Relaxed structures: Co2MnGa

The amount of Re in Co2MnGa was varied, by putting it in place of one Ga atom in cells of 32 and 16 atoms. In each cell the atoms and the lattice relaxed.

Co2MnGa (Fm-3m), spin-polarized, relaxed in N12 (VASP):
{"group": "Fm-3m", "cell": {"a": 5.639}, "sites": [["Co", "8c", 0.25, 0.25, 0.25], ["Ga", "4b", 0, 0, 0.5], ["Mn", "4a", 0, 0, 0]]}

Co2MnGa (Fm-3m), spin-polarized, relaxed in r2SCAN (GPAW):
{"group": "Fm-3m", "cell": {"a": 5.691}, "sites": [["Co", "8c", 0.25, 0.25, 0.25], ["Ga", "4b", 0, 0, 0.5], ["Mn", "4a", 0, 0, 0]]}

Re substituting for Ga in Co2MnGa (Fm-3m), 12.5% Re, spin-polarized, relaxed in PBEsol (Quantum ESPRESSO):
{"group": "Fm-3m", "cell": {"a": 11.321}, "sites": [["Co", "32f", 0.1234, 0.1234, 0.3766], ["Co", "32f", 0.1252, 0.1252, 0.1252], ["Ga", "4a", 0, 0, 0], ["Ga", "24d", 0, 0.25, 0.25], ["Mn", "8c", 0.25, 0.25, 0.25], ["Mn", "24e", 0, 0, 0.2474], ["Re", "4b", 0, 0, 0.5]]}

Re substituting for Ga in Co2MnGa (Fm-3m), 12.5% Re, spin-polarized, relaxed in N12 (VASP):
{"group": "Fm-3m", "cell": {"a": 11.326}, "sites": [["Co", "32f", 0.1229, 0.1229, 0.3771], ["Co", "32f", 0.1254, 0.1254, 0.1254], ["Ga", "4a", 0, 0, 0], ["Ga", "24d", 0, 0.25, 0.25], ["Mn", "8c", 0.25, 0.25, 0.25], ["Mn", "24e", 0, 0, 0.2466], ["Re", "4b", 0, 0, 0.5]]}

Re substituting for Ga in Co2MnGa (Fm-3m), 12.5% Re, spin-polarized, relaxed in r2SCAN (GPAW):
{"group": "Fm-3m", "cell": {"a": 11.433}, "sites": [["Co", "32f", 0.123, 0.123, 0.377], ["Co", "32f", 0.1251, 0.1251, 0.1251], ["Ga", "4a", 0, 0, 0], ["Ga", "24d", 0, 0.25, 0.25], ["Mn", "8c", 0.25, 0.25, 0.25], ["Mn", "24e", 0, 0, 0.2471], ["Re", "4b", 0, 0, 0.5]]}

Re substituting for Ga in Co2MnGa (Fm-3m), 25% Re, spin-polarized, relaxed in PBEsol (Quantum ESPRESSO):
{"group": "Pm-3m", "cell": {"a": 5.687}, "sites": [["Co", "8g", 0.2528, 0.2528, 0.2528], ["Ga", "3d", 0, 0, 0.5], ["Mn", "1a", 0, 0, 0], ["Mn", "3c", 0, 0.5, 0.5], ["Re", "1b", 0.5, 0.5, 0.5]]}

Re substituting for Ga in Co2MnGa (Fm-3m), 25% Re, spin-polarized, relaxed in N12 (VASP):
{"group": "Pm-3m", "cell": {"a": 5.688}, "sites": [["Co", "8g", 0.2532, 0.2532, 0.2532], ["Ga", "3d", 0, 0, 0.5], ["Mn", "1a", 0, 0, 0], ["Mn", "3c", 0, 0.5, 0.5], ["Re", "1b", 0.5, 0.5, 0.5]]}

Re substituting for Ga in Co2MnGa (Fm-3m), 25% Re, spin-polarized, relaxed in r2SCAN (GPAW):
{"group": "Pm-3m", "cell": {"a": 5.741}, "sites": [["Co", "8g", 0.2537, 0.2537, 0.2537], ["Ga", "3d", 0, 0, 0.5], ["Mn", "1a", 0, 0, 0], ["Mn", "3c", 0, 0.5, 0.5], ["Re", "1b", 0.5, 0.5, 0.5]]}
